Relaxed structures: LiOsCl6

One point defect at a time was put into LiOsCl6: Cl-on-Li antisite; Li-on-Os antisite; H interstitial. The perfect cell has 32 atoms. Its lattice was held, and the atoms relaxed.

LiOsCl6 (C2/m), spin-polarized, relaxed in r2SCAN+rVV10:
{"group": "C2/m", "cell": {"a": 6.153, "b": 10.473, "c": 6.068, "beta": 110.88}, "sites": [["Cl", "4i", 0.2289, 0.5, 0.2742], ["Cl", "8j", 0.2328, 0.3438, 0.7405], ["Li", "2a", 0, 0, 0], ["Os", "2d", 0, 0.5, 0.5]]}

LiOsCl6 (C2/m), spin-polarized, relaxed in rVV10:
{"group": "C2/m", "cell": {"a": 6.194, "b": 10.408, "c": 6.095, "beta": 111.09}, "sites": [["Cl", "4i", 0.2301, 0.5, 0.272], ["Cl", "8j", 0.2351, 0.3406, 0.7435], ["Li", "2a", 0, 0, 0], ["Os", "2d", 0, 0.5, 0.5]]}

A neutral Cl-on-Li antisite in LiOsCl6 (C2/m), 32-atom cell, spin-polarized, relaxed in r2SCAN+rVV10:
32
Lattice="5.5836 -5.2366 -5.3298 -5.5836 -5.2366 5.3298 -6.6972 -5.2366 -6.1014" pbc="T T T"
Cl -4.756 -8.782 -7.49
Cl -4.723 -12.108 -7.41
Cl -1.281 -10.399 -7.349
Cl -1.48 -6.825 -7.237
Cl -6.69 -5.267 -6.104
Li -3.692 -10.304 -6.008
Cl -2.673 -12.087 -4.736
Cl -5.865 -10.469 -4.591
Cl -5.614 -6.596 -4.626
Cl -2.603 -8.846 -4.355
Cl -5.458 -13.73 -4.213
Cl 0.264 -6.917 -4.108
Cl -2.828 -5.042 -4.146
Cl 3.043 -5.311 -3.887
Os -7.824 -10.432 -3.383
Os -1.898 -10.695 -3.109
Os -4.803 -5.022 -3.003
Os 1.126 -5.267 -2.733
Cl -9.74 -10.354 -2.229
Cl -3.878 -10.652 -1.965
Cl -6.941 -8.792 -2.012
Cl -1.272 -2.001 -1.906
Cl -4.082 -6.859 -1.751
Cl -1.066 -9.147 -1.479
Cl -0.836 -5.265 -1.528
Cl -4.054 -3.617 -1.377
Li -6.092 -10.481 -0.42
Li -2.985 -5.376 -0.118
Cl -5.241 -8.884 1.123
Cl -5.426 -5.344 1.233
Cl -1.956 -3.583 1.288
Cl -1.969 -6.909 1.38

A neutral Cl-on-Li antisite in LiOsCl6 (C2/m), 32-atom cell, spin-polarized, relaxed in rVV10:
32
Lattice="5.6287 -5.204 -5.3522 -5.6287 -5.204 5.3522 -6.736 -5.204 -6.1111" pbc="T T T"
Cl -4.775 -8.69 -7.492
Cl -4.74 -12.075 -7.414
Cl -1.285 -10.358 -7.363
Cl -1.48 -6.817 -7.244
Cl -6.73 -5.236 -6.114
Li -3.687 -10.224 -6.047
Cl -2.69 -12.032 -4.779
Cl -5.894 -10.401 -4.613
Cl -5.62 -6.611 -4.634
Cl -2.64 -8.743 -4.399
Cl -5.482 -13.623 -4.227
Cl -2.812 -5.01 -4.152
Cl 0.26 -6.91 -4.138
Cl 3.079 -5.284 -3.914
Os -7.876 -10.362 -3.384
Os -1.924 -10.613 -3.127
Os -4.816 -5.006 -2.996
Os 1.138 -5.24 -2.742
Cl -9.815 -10.279 -2.209
Cl -3.933 -10.583 -1.97
Cl -6.973 -8.706 -1.99
Cl -1.289 -2.011 -1.903
Cl -4.081 -6.862 -1.716
Cl -1.098 -9.034 -1.481
Cl -0.848 -5.241 -1.515
Cl -4.077 -3.572 -1.345
Li -6.133 -10.419 -0.413
Li -3.024 -5.351 -0.091
Cl -5.284 -8.797 1.121
Cl -5.459 -5.289 1.236
Cl -1.976 -3.517 1.283
Cl -1.995 -6.903 1.375

A neutral Li-on-Os antisite in LiOsCl6 (C2/m), 32-atom cell, spin-polarized, relaxed in r2SCAN+rVV10:
{"group": "C2/m", "cell": {"a": 15.438, "b": 10.473, "c": 11.485, "beta": 128.1}, "sites": [["Cl", "4i", 0.0897, 0.5, 0.2283], ["Cl", "4i", 0.1168, 0, 0.7728], ["Cl", "4i", 0.1812, 0.5, 0.5976], ["Cl", "4i", 0.1913, 0, 0.0448], ["Cl", "8j", 0.0387, 0.3429, 0.6673], ["Cl", "8j", 0.0724, 0.1291, 0.2116], ["Cl", "8j", 0.1557, 0.3415, 0.0486], ["Cl", "8j", 0.183, 0.1553, 0.5918], ["Li", "2a", 0, 0, 0], ["Li", "4i", 0.1249, 0.5, 0.8674], ["Li", "4i", 0.1705, 0, 0.427], ["Os", "2d", 0, 0.5, 0.5], ["Os", "4i", 0.2351, 0.5, 0.2247]]}

A neutral Li-on-Os antisite in LiOsCl6 (C2/m), 32-atom cell, spin-polarized, relaxed in rVV10:
{"group": "C2/m", "cell": {"a": 15.534, "b": 10.408, "c": 11.517, "beta": 128.04}, "sites": [["Cl", "4i", 0.0873, 0.5, 0.2255], ["Cl", "4i", 0.1158, 0, 0.7699], ["Cl", "4i", 0.1824, 0.5, 0.5974], ["Cl", "4i", 0.1911, 0, 0.0503], ["Cl", "8j", 0.0396, 0.3393, 0.6691], ["Cl", "8j", 0.0714, 0.1349, 0.2107], ["Cl", "8j", 0.1559, 0.3385, 0.0472], ["Cl", "8j", 0.185, 0.159, 0.5897], ["Li", "2a", 0, 0, 0], ["Li", "4i", 0.1296, 0.5, 0.8678], ["Li", "4i", 0.1665, 0, 0.4219], ["Os", "2d", 0, 0.5, 0.5], ["Os", "4i", 0.2356, 0.5, 0.2253]]}

A neutral H interstitial in LiOsCl6 (C2/m), 32-atom cell, spin-polarized, relaxed in r2SCAN+rVV10:
33
Lattice="5.5836 -5.2366 -5.3298 -5.5836 -5.2366 5.3298 -6.6972 -5.2366 -6.1014" pbc="T T T"
Cl -4.658 -12.157 -7.409
Cl -4.661 -8.897 -7.409
Cl -1.263 -10.53 -7.257
Cl -1.466 -6.925 -7.252
Li -3.634 -10.526 -5.894
Li 5.274 -5.294 -5.185
Cl -5.781 -14.136 -4.567
Cl -5.963 -10.53 -4.567
Cl -5.779 -6.922 -4.567
Cl -2.967 -5.29 -4.481
Cl -2.585 -12.158 -4.401
Cl -2.581 -8.897 -4.401
Cl 0.429 -6.929 -4.173
Cl 3.218 -5.288 -3.863
Os -7.862 -10.528 -3.352
Os -4.946 -5.292 -3.146
Os -1.776 -10.528 -2.966
Os 1.214 -5.291 -2.737
Cl -9.886 -10.527 -2.009
Cl -7.048 -8.896 -1.922
Cl -3.778 -10.525 -1.848
Cl -4.007 -6.915 -1.799
Cl -4.009 -3.667 -1.799
Cl -0.778 -5.294 -1.627
Cl -0.983 -8.892 -1.529
Cl -0.987 -1.693 -1.529
H -9.268 -10.527 -0.688
Li -5.884 -10.53 -0.502
Li -3.084 -5.29 -0.169
Cl -5.159 -8.892 1.158
Cl -5.349 -5.294 1.263
Cl -2.11 -6.92 1.405
Cl -2.108 -3.662 1.405

A neutral H interstitial in LiOsCl6 (C2/m), 32-atom cell, spin-polarized, relaxed in rVV10:
33
Lattice="5.6287 -5.204 -5.3522 -5.6287 -5.204 5.3522 -6.736 -5.204 -6.1111" pbc="T T T"
Cl -4.673 -12.113 -7.39
Cl -4.676 -8.81 -7.39
Cl -1.27 -10.464 -7.265
Cl -1.469 -6.907 -7.262
Li -3.507 -10.461 -6.004
Li 5.298 -5.261 -5.186
Cl -5.814 -14.015 -4.588
Cl -5.978 -10.464 -4.591
Cl -5.812 -6.911 -4.588
Cl -2.961 -5.257 -4.472
Cl -2.612 -12.115 -4.424
Cl -2.61 -8.809 -4.424
Cl 0.419 -6.92 -4.189
Cl 3.248 -5.256 -3.88
Os -7.886 -10.463 -3.385
Os -4.961 -5.259 -3.145
Os -1.792 -10.463 -2.965
Os 1.219 -5.259 -2.732
Cl -9.982 -10.462 -2.022
Cl -7.096 -8.815 -1.91
Cl -3.823 -10.461 -1.83
Cl -4.028 -6.909 -1.767
Cl -4.03 -3.608 -1.767
Cl -0.793 -5.26 -1.593
Cl -0.988 -8.804 -1.505
Cl -0.991 -1.715 -1.505
H -9.365 -10.461 -0.739
Li -5.937 -10.464 -0.466
Li -3.13 -5.257 -0.175
Cl -5.213 -8.802 1.163
Cl -5.383 -5.26 1.267
Cl -2.136 -6.904 1.383
Cl -2.135 -3.612 1.383
